Magnetic moments of K2Fe2Sn2O7 (P-1)

The starting structure is that of K2Pb2Ge2O7 (P-3), with Ge replaced by Fe, and Pb replaced by Sn.

Method
VASP relaxed the atoms and the lattice in PBE+U, with PBE PAW potentials (O, K_sv, Fe_pv, Sn_d), a 520 eV cutoff, Gaussian smearing of 0.05 eV, U = 5.3 eV on Fe d and 4×3×2 k-points along the computed cell's own vectors. r2SCAN was run once at that geometry, with no U, from the same starting spins. The spins are collinear and spin–orbit coupling is left out, so no moment has an orbital part. An atom's moment is the part within a sphere round it, so the atoms' moments needn't add up to the cell's. In a test, such moments on V to Ni lay typically 0.2 to 0.4 μB from measured ordered moments. In a test, a search of spin orders like the one below ended with antiparallel spins for three in four known antiferromagnets, and with parallel ones for seven in eight ferromagnets.

Computing times, on virtual CPUs of a shared Intel Xeon server
Method | k-points | Work | Runs | Total CPU time
PBE+U (VASP) | 4×3×2 | 1 cell of 26 atoms, relaxed | 28 | 22 h
r2SCAN (VASP) | 4×3×2 | 1 cell of 26 atoms, fixed geometry | 1 | 90 min
A total includes any relaxation, mostly from another method's geometry, and further runs for band edges, spin states, other properties or references, whose cells and meshes can differ.

A machine-learned potential finds that the relaxed structure, once disturbed, distorts and gains about 111 meV per atom or more. The PBE+U formation energy is against the pure elements, each relaxed by the same method but with no U on Fe. It includes the fitted corrections of Wang et al. (2021) that the Materials Project uses: −0.687 eV for each O and −2.256 eV for each Fe. In a test on known compounds, such values lay typically 0.05 eV per atom from measured enthalpies, and over 0.18 in one case of ten. It doesn't show whether the crystal is stable against other compounds.

Results
Property | Method and value
Net spin moment of the 26-atom cell | PBE+U gives 0.00 μB, r2SCAN gives 0.00 μB
Formation energy | PBE+U gives −1.769 eV/atom
Volume | PBE+U gives 19.13 Å³ per atom

In PBE+U the state given has antiparallel spins that cancel, and a gap at the computed k-points. Its spins started with sizes of 5 μB on Fe. The cell was doubled to hold this order. The crystal was first relaxed from a start with parallel spins, and two other patterns of signs were then tried at that geometry. The lower lay 17 meV per atom of Fe below the first state, so it was relaxed in its turn and is the one given. The first had parallel spins, with a net moment of 16.27 μB for this cell. An order that wasn't tried may lie lower. The relaxation kept the symmetry of the atoms and their starting spins. Any distortions of under 0.02 Å were then averaged out. The crystal started in the space group P-3 and ended in P-1. That change may belong to this one state at 0 K, and need not be seen in a sample.

Structure
The crystal is triclinic (P-1). Its 26-atom cell in JSON:
{"lattice_angstrom": [[-5.7662, 0.1113, 0.753], [1.0767, 0.6401, -8.5559], [0.1928, -10.3183, 0.7753]], "species": ["O", "O", "O", "O", "O", "O", "O", "O", "O", "O", "O", "O", "O", "O", "K", "K", "K", "K", "Fe", "Fe", "Fe", "Fe", "Sn", "Sn", "Sn", "Sn"], "fractional": [[0.2671, 0.8027, 0.9103], [0.2329, 0.1973, 0.5897], [0.7408, 0.7056, 0.8359], [0.0, 0.5, 0.0], [0.083, 0.1979, 0.8622], [0.417, 0.8021, 0.6378], [0.7592, 0.2944, 0.6641], [0.7671, 0.8027, 0.4103], [0.7329, 0.1973, 0.0897], [0.2408, 0.7056, 0.3359], [0.5, 0.5, 0.5], [0.583, 0.1979, 0.3622], [0.917, 0.8021, 0.1378], [0.2592, 0.2944, 0.1641], [0.5123, 0.1053, 0.8398], [0.9877, 0.8947, 0.6602], [0.0123, 0.1053, 0.3398], [0.4877, 0.8947, 0.1602], [0.9653, 0.6986, 0.9682], [0.0347, 0.3014, 0.0318], [0.4653, 0.6986, 0.4682], [0.5347, 0.3014, 0.5318], [0.0977, 0.338, 0.7227], [0.4023, 0.662, 0.7773], [0.5977, 0.338, 0.2227], [0.9023, 0.662, 0.2773]]}

Spin moments in μB, in the same order of atoms:
PBE+U: 0.11 0.11 0.11 0.00 −0.11 −0.11 0.11 −0.11 −0.11 −0.11 0.00 0.11 0.11 −0.11 0.00 0.00 0.00 0.00 4.18 −4.18 −4.18 4.18 0.02 0.02 −0.02 −0.02
r2SCAN: 0.15 0.15 0.14 0.00 −0.14 −0.14 0.14 −0.15 −0.15 −0.14 0.00 0.14 0.14 −0.14 0.00 0.00 0.00 0.00 3.95 −3.95 −3.95 3.95 0.02 0.02 −0.02 −0.02